Relaxed structures: Zr2MnPt9

One point defect at a time was put into Zr2MnPt9: Pt vacancy (site 3 of 4); N interstitial. The perfect cell has 24 atoms. Its lattice was held, and the atoms relaxed.

A neutral Pt vacancy (site 3 of 4) in Zr2MnPt9 (P4/mmm), 24-atom cell, spin-polarized, relaxed in r2SCAN:
{"group": "I4mm", "cell": {"a": 5.648, "c": 23.86}, "sites": [["Mn", "4b", 0, 0.5, 0.0004], ["Pt", "2a", 0, 0, 0.001], ["Pt", "2a", 0, 0, 0.3324], ["Pt", "2a", 0, 0, 0.5002], ["Pt", "2a", 0, 0, 0.666], ["Pt", "2a", 0, 0, 0.8349], ["Pt", "8c", 0.2469, 0.2469, 0.083], ["Pt", "8c", 0.2488, 0.2488, 0.2488], ["Pt", "8c", 0.2496, 0.2496, 0.4182], ["Zr", "4b", 0, 0.5, 0.1638], ["Zr", "4b", 0, 0.5, 0.3356]]}

A neutral Pt vacancy (site 3 of 4) in Zr2MnPt9 (P4/mmm), 24-atom cell, spin-polarized, relaxed in PBEsol:
{"group": "I4mm", "cell": {"a": 5.601, "c": 23.727}, "sites": [["Mn", "4b", 0, 0.5, 0.0005], ["Pt", "2a", 0, 0, 0.0008], ["Pt", "2a", 0, 0, 0.3328], ["Pt", "2a", 0, 0, 0.5001], ["Pt", "2a", 0, 0, 0.6657], ["Pt", "2a", 0, 0, 0.8351], ["Pt", "8c", 0.2473, 0.2473, 0.0823], ["Pt", "8c", 0.2489, 0.2489, 0.2489], ["Pt", "8c", 0.2496, 0.2496, 0.4187], ["Zr", "4b", 0, 0.5, 0.1639], ["Zr", "4b", 0, 0.5, 0.3355]]}

A neutral N interstitial in Zr2MnPt9 (P4/mmm), 24-atom cell, spin-polarized, relaxed in r2SCAN:
{"group": "Fmmm", "cell": {"a": 7.988, "b": 7.988, "c": 23.86}, "sites": [["Mn", "8g", 0.245, 0, 0.5], ["N", "4a", 0, 0, 0], ["Pt", "8f", 0.25, 0.25, 0.25], ["Pt", "8h", 0, 0.2387, 0.5], ["Pt", "8i", 0, 0, 0.0875], ["Pt", "8i", 0, 0, 0.2499], ["Pt", "8i", 0, 0, 0.4174], ["Pt", "16j", 0.25, 0.25, 0.0836], ["Pt", "16m", 0, 0.2493, 0.1672], ["Zr", "16n", 0.246, 0, 0.3347]]}

A neutral N interstitial in Zr2MnPt9 (P4/mmm), 24-atom cell, spin-polarized, relaxed in PBEsol:
{"group": "Fmmm", "cell": {"a": 7.922, "b": 7.922, "c": 23.727}, "sites": [["Mn", "8g", 0.2498, 0, 0.5], ["N", "4a", 0, 0, 0], ["Pt", "8f", 0.25, 0.25, 0.25], ["Pt", "8h", 0, 0.2367, 0.5], ["Pt", "8i", 0, 0, 0.0873], ["Pt", "8i", 0, 0, 0.2498], ["Pt", "8i", 0, 0, 0.4175], ["Pt", "16j", 0.25, 0.25, 0.0829], ["Pt", "16m", 0, 0.2494, 0.167], ["Zr", "16n", 0.246, 0, 0.3347]]}
